Relaxed structures: GeTe2

In GeTe2, a fraction x of the Ge atoms was replaced by Si. Every composition used one cell of 12 atoms with 4 of these sites, and the atoms and the lattice relaxed.

GeTe2 (P41212), relaxed in PBEsol (Quantum ESPRESSO) (doubtful: two programs disagree under PBEsol):
{"group": "P4_12_12", "cell": {"a": 6.486, "c": 8.854}, "sites": [["Ge", "4a", 0.1363, 0.1363, 0], ["Te", "8b", 0.1997, 0.7323, 0.9878]]}

GeTe2 (P41212), relaxed in AM05 (VASP):
{"group": "P4_12_12", "cell": {"a": 6.577, "c": 9.225}, "sites": [["Ge", "4a", 0.1459, 0.1459, 0], ["Te", "8b", 0.2051, 0.7482, 0.9985]]}

SiTe2 (P41212), relaxed in HSE06 (VASP) (doubtful: two programs disagree under PBEsol):
{"group": "P4_12_12", "cell": {"a": 6.574, "c": 9.458}, "sites": [["Si", "4a", 0.1675, 0.1675, 0], ["Te", "8b", 0.2146, 0.7829, 0.0115]]}

SiTe2 (P41212), relaxed in PBEsol (Quantum ESPRESSO) (doubtful: two programs disagree under PBEsol):
{"group": "P4_12_12", "cell": {"a": 6.403, "c": 9.147}, "sites": [["Si", "4a", 0.1548, 0.1548, 0], ["Te", "8b", 0.2101, 0.7588, 0.0013]]}

SiTe2 (P41212), relaxed in r2SCAN (VASP) (doubtful: two programs disagree under PBEsol):
{"group": "P4_12_12", "cell": {"a": 6.6, "c": 9.416}, "sites": [["Si", "4a", 0.1657, 0.1657, 0], ["Te", "8b", 0.2147, 0.7813, 0.0099]]}

SiTe2 (P41212), relaxed in AM05 (VASP):
{"group": "P4_12_12", "cell": {"a": 6.507, "c": 9.383}, "sites": [["Si", "4a", 0.1621, 0.1621, 0], ["Te", "8b", 0.2123, 0.7726, 0.0085]]}
